CsZnAs (P-6m2)

This crystal was built from CsZnP (P-6m2) by replacing P by As.

How was it computed?
Structure relaxed by r2SCAN in the program VASP. Relaxed separately: the hybrid HSE06 (VASP).

Computing times, on virtual CPUs of a shared Intel Xeon server
Method | k-points | One run
r2SCAN (VASP) | 8×8×5 | 74 s on 1 CPU
rMGGAC (VASP) | 8×8×5 | 5.7 min on 1 CPU
LAK (VASP) | 8×8×5 | 2.9 min on 1 CPU
HSE06 (VASP) | 4×4×3 | 1.8 min on 1 CPU
One run is the wall time to compute the 3-atom cell from scratch, at fixed geometry with those k-points, plus any analysis of its bands, orbitals and charges, which differs between methods. Semilocal runs correct the energies, forces and stresses of HSE06 (VASP) for a coarse k-mesh, and a single run's time leaves them out.

For the thermal conductivity, force constants were fitted to randomly displaced supercells, with k-meshes of their own, for the phonons' Boltzmann equation with three-phonon, four-phonon and isotope scattering. The crystal is perfect, ordered and at its 0 K volume, and conduction and scattering by electrons are left out. With r2SCAN or PBEsol, half of about 90 measured crystals came within a fifth and nine in ten within a factor of 2, not counting the softest and most anharmonic, for which no value is given. Where no program gave Born charges under r2SCAN, PBEsol's were used, which in eleven tests changed a value by up to 4%. A learned potential lacks long-range dipole forces, and is typically 10 to 25% from DFT. The HSE06 k-mesh is coarse, which can put its gap about 0.05 eV off.

Where are the atoms?
data_CsZnAs
_symmetry_space_group_name_H-M 'P-6m2'
_symmetry_Int_Tables_number 187
_cell_length_a 4.247
_cell_length_b 4.247
_cell_length_c 5.892
_cell_angle_alpha 90
_cell_angle_beta 90
_cell_angle_gamma 120
loop_
_atom_site_label
_atom_site_fract_x
_atom_site_fract_y
_atom_site_fract_z
As1 0.6667 0.3333 0.5
Zn1 0.3333 0.6667 0.5
Cs1 0 0 0

What does the calculation predict?
Band gap (eV): r2SCAN gives 0.74, HSE06 gives 1.05
Formation energy (eV/atom): r2SCAN gives −0.569, HSE06 gives −0.516
Volume per atom (Å³): r2SCAN gives 30.68, HSE06 gives 30.97
Mean lattice thermal conductivity at 300 K (W/(m K)): r2SCAN gives 3.11

In r2SCAN the gap is indirect; the valence edge is mainly As p; the conduction edge is mainly As s and Zn s. All-electron LDA in the program FLEUR disagrees on the band gap, giving 0.12 eV. PBEsol+D3(BJ)+SOC in the program GPAW disagrees on the band gap, giving 0.16 eV. Hartree-Fock in the program VASP has no result, as it failed a test of convergence.

What is known of its stability?
At 0 K, PBEsol in the program VASP finds no imaginary vibration at the zone centre.